Relaxed structures: Li2TaNbN4

In Li2TaNbN4, every Nb atom was replaced by V, Sb or Bi. Each began in the structure of Li2TaNbN4, and the atoms and the lattice relaxed within its symmetry.

Li2TaVN4 (C2/m), held on the lattice of Li2TaNbN4, relaxed in LDA (VASP):
{"group": "C2/m", "cell": {"a": 10.044, "b": 3.053, "c": 5.287, "beta": 100.1}, "sites": [["Li", "4i", 0.2418, 0.5, 0.2326], ["N", "4i", 0.1053, 0.5, 0.878], ["N", "4i", 0.1074, 0, 0.3579], ["Ta", "2d", 0, 0.5, 0.5], ["V", "2a", 0, 0, 0]]}
